Relaxed structures: HfSnS2Se2

In a sheet of HfSnS2Se2, a fraction x of the Hf atoms was replaced by Zr. Every composition used one cell of 24 atoms with 4 of these sites, and the atoms and the in-plane lattice relaxed.

A sheet of HfSnS2Se2, relaxed in PBE (GPAW):
24
Lattice="7.4545 6.5813 0 -7.4545 6.5813 0 0 0 16.1817" pbc="T T F"
Se -3.727 4.338 6.484
Se 0 4.338 6.484
Se 3.727 4.338 6.484
Se 0 10.92 6.484
S -5.591 7.702 6.662
S -1.864 7.702 6.662
S 1.864 7.702 6.662
S 5.591 7.702 6.662
Hf -1.864 3.237 8.14
Hf 1.864 3.237 8.14
Sn -3.727 6.556 8.06
Sn 0 6.556 8.06
Sn 3.727 6.556 8.06
Hf -1.864 9.818 8.14
Hf 1.864 9.818 8.14
Sn 0 13.137 8.06
S 0 2.275 9.543
S -3.727 8.856 9.543
S 0 8.856 9.543
S 3.727 8.856 9.543
Se -5.591 5.508 9.703
Se -1.864 5.508 9.703
Se 1.864 5.508 9.703
Se 5.591 5.508 9.703

A sheet of Hf3ZrSn4S8Se8, relaxed in PBE (GPAW):
24
Lattice="7.4583 6.5906 0 -7.4583 6.5906 0 0 0 16.2356" pbc="T T F"
Se -3.729 4.329 6.492
Se 0.006 4.35 6.526
Se 3.723 4.35 6.526
Se 0 10.92 6.492
S -5.594 7.716 6.69
S -1.865 7.716 6.682
S 1.865 7.71 6.691
S 5.594 7.716 6.682
Sn -3.731 6.544 8.05
Sn 0.002 13.134 8.05
Sn -0.001 6.571 8.094
Sn 3.73 6.571 8.094
Hf -1.857 3.241 8.16
Zr 1.865 3.24 8.236
Hf -1.872 9.832 8.16
Hf 1.865 9.831 8.164
S -0.027 2.27 9.583
S -3.702 8.86 9.583
S 0.001 8.876 9.565
S 3.729 8.876 9.565
Se -5.594 5.518 9.71
Se -1.878 5.521 9.718
Se 5.607 5.521 9.718
Se 1.865 5.551 9.755

A sheet of HfZrSn2S4Se4, relaxed in PBE (GPAW):
24
Lattice="7.4611 6.6005 0 -7.4611 6.6005 0 0 0 16.2371" pbc="T T F"
Se -3.737 4.34 6.509
Se 0.006 4.34 6.509
Se 3.724 4.34 6.509
Se 0.006 10.941 6.509
S -5.596 7.727 6.695
S -1.865 7.731 6.677
S 1.865 7.727 6.695
S 5.596 7.731 6.677
Sn -3.732 6.559 8.056
Sn 0.001 6.559 8.056
Sn 3.729 6.559 8.056
Sn 0.001 13.159 8.056
Hf -1.865 3.245 8.155
Zr 1.865 3.246 8.241
Hf -1.865 9.846 8.155
Zr 1.865 9.847 8.241
S -0.027 2.28 9.581
S -3.704 8.88 9.581
S -0.027 8.88 9.581
S 3.757 8.88 9.581
Se -1.865 5.534 9.706
Se 5.596 5.534 9.706
Se -5.596 5.563 9.737
Se 1.865 5.563 9.737

A sheet of HfZr3Sn4S8Se8, relaxed in PBE (GPAW):
24
Lattice="7.4621 6.6207 0 -7.4621 6.6207 0 0 0 16.2386" pbc="T T F"
Se -3.717 4.303 6.463
Se -0.015 10.924 6.463
Se 0.01 4.368 6.552
Se 3.721 4.368 6.552
S 1.866 7.749 6.681
S -5.597 7.775 6.685
S -1.864 7.762 6.692
S 5.595 7.762 6.692
Sn -3.73 6.506 7.949
Sn -0.001 13.127 7.949
Sn -0.001 6.601 8.089
Sn 3.732 6.601 8.089
Hf 1.866 9.868 8.15
Zr -1.826 3.254 8.25
Zr 1.866 3.254 8.27
Zr -1.905 9.875 8.25
S -0.002 2.307 9.629
Se -5.597 5.559 9.65
S -3.73 8.928 9.629
S 0.026 8.916 9.578
S 3.705 8.916 9.578
Se -1.914 5.597 9.715
Se 5.645 5.597 9.715
Se 1.866 5.602 9.753

A sheet of ZrSnS2Se2, relaxed in PBE (GPAW):
24
Lattice="7.4631 6.6227 0 -7.4631 6.6227 0 0 0 16.2402" pbc="T T F"
Se -3.732 4.345 6.508
Se 0 4.345 6.508
Se 3.732 4.345 6.508
Se 0 10.967 6.508
S -5.597 7.759 6.685
S -1.866 7.759 6.685
S 1.866 7.759 6.685
S 5.597 7.759 6.685
Sn -3.732 6.562 8.026
Sn 0 6.562 8.026
Sn 3.732 6.562 8.026
Sn 0 13.184 8.026
Zr -1.866 3.255 8.229
Zr 1.866 3.255 8.229
Zr -1.866 9.877 8.229
Zr 1.866 9.877 8.229
S 0 2.289 9.598
S -3.732 8.912 9.598
S 0 8.912 9.598
S 3.732 8.912 9.598
Se -5.597 5.592 9.715
Se -1.866 5.592 9.715
Se 1.866 5.592 9.715
Se 5.597 5.592 9.715
